In5ScN6 (Cm)

In5ScN6 was derived from In5GaN6 (Cm; itself made from InN by substitution) by replacing Ga by Sc.

How was it computed?
VASP relaxed the cell in PBE, with PBE PAW potentials (N, Sc_sv, In_d), a 520 eV cutoff, Gaussian smearing of 0.02 eV. That geometry also served for the hybrid HSE06 (VASP). A copy was also relaxed with the machine-learned potential PET-OMAD-S.

Computing times, on virtual CPUs of a shared server
Method | k-points | One run
PBE (VASP) | 7×7×3 | 2.5 min on 8 CPUs
rSCAN (VASP) | 7×7×3 | 4 min on 16 CPUs
HSE06 (VASP) | 4×4×2 | 20 min on 16 CPUs
PET-OMAD-S | n/a | under 1 s on 1 CPU
One run is the wall time to compute the 12-atom cell from scratch, at fixed geometry with those k-points, plus any analysis of its bands, orbitals and charges, which differs between methods.

Where are the atoms?
data_In5ScN6
_symmetry_space_group_name_H-M 'Cm'
_symmetry_Int_Tables_number 8
_cell_length_a 13.032
_cell_length_b 3.575
_cell_length_c 8.424
_cell_angle_alpha 90
_cell_angle_beta 104.55
_cell_angle_gamma 90
loop_
_atom_site_label
_atom_site_fract_x
_atom_site_fract_y
_atom_site_fract_z
N1 0.2615 0 0.4053
N2 0.9858 0 0.3568
N3 0.9326 0 0.7324
N4 0.6456 0 0.6793
N5 0.5955 0 0.0714
N6 0.3186 0 0.015
Sc1 0.057 0 0.6116
In1 0.3894 0 0.2794
In2 0.1099 0 0.2229
In3 0.7769 0 0.5576
In4 0.722 0 0.9427
In5 0.4452 0 0.8857

What does the calculation predict?
Property | Method and value
Band gap (eV) | PBE gives 0.38, HSE06 gives 1.30
Formation energy (eV/atom) | PBE gives −0.194, PET-OMAD-S gives −0.304
Volume per atom (Å³) | PBE gives 15.83, PET-OMAD-S gives 15.29
Bulk modulus (GPa) | PET-OMAD-S gives 132

In PBE the gap is direct; the valence edge is mainly N p; the conduction edge is mainly N s and In s. The tight-binding model GFN1-xTB disagrees on the bulk modulus, giving 75 GPa.

What is known of its stability?
At 0 K, PET-OMAD-S finds no imaginary vibration in a supercell of 48 atoms.